Computed properties of PSeCl (R3m)

This crystal was modelled from BiSeCl (R3m) by replacing Bi by P.

How was it computed?
Structure relaxed by rev-vdW-DF2 in the program VASP. Also run on that structure: the hybrid HSE06+D3(BJ) (VASP). Relaxed separately: the machine-learned potential PET-OMAD-S+D3(BJ).

Computing times, on virtual CPUs of a shared Intel Xeon server
Method | k-points | One run
rev-vdW-DF2 (VASP) | 11×11×11 | 46 s on 1 CPU
r2SCAN+D3(BJ) (VASP) | 11×11×11 | 74 s on 1 CPU
MGGAC (VASP) | 11×11×11 | 82 s on 1 CPU
HSE06+D3(BJ) (VASP) | 6×6×6 | 1.9 min on 6 CPUs
DD-PBE0 (VASP) | 6×6×6 | 71 s on 6 CPUs
PET-OMAD-S+D3(BJ) | n/a | under 1 s on 1 CPU
One run is the wall time to compute the 3-atom cell from scratch, at fixed geometry with those k-points, plus any analysis of its bands, orbitals and charges, which differs between methods. One run of DD-PBE0 (VASP) leaves out the run for its permittivity.

A machine-learned potential finds that this structure, once disturbed, distorts and gains at least 65 meV per atom. The formation energy's elemental references include orthorhombic P.

Where are the atoms?
The crystal is trigonal, R3m (No. 160, hexagonal axes), with a = 3.582 Å, c = 18.030 Å. Its sites are Cl 3a (0, 0, 0.2441); Se 3a (0, 0, 0.7468); P 3a (0, 0, 0.0018). P has 3 Cl at 2.64 and 3 Se at 2.50 Å.

What does the calculation predict?
Property | Method and value
Band gap (eV) | rev-vdW-DF2 gives 0.84, HSE06+D3(BJ) gives 1.44
Formation energy (eV/atom) | rev-vdW-DF2 gives −0.277
Volume per atom (Å³) | rev-vdW-DF2 gives 22.26, PET-OMAD-S+D3(BJ) gives 20.63
Bulk modulus (GPa) | rev-vdW-DF2 gives 33, PET-OMAD-S+D3(BJ) gives 35
Harmonic-mean electron mass (m_e) | rev-vdW-DF2 gives 0.292
Harmonic-mean hole mass (m_e) | rev-vdW-DF2 gives 0.71

In rev-vdW-DF2 the gap is indirect; the valence edge is mainly Se p, Cl p and P s; the conduction edge is mainly P p. Local-orbital vdW-DF in the program SIESTA disagrees on the volume per atom, giving 25.48 Å³. MGGAC in the program VASP disagrees on the harmonic-mean hole mass, giving 0.96 m_e.

What is known of its stability?
At 0 K, rev-vdW-DF2 finds no imaginary vibration at the zone centre.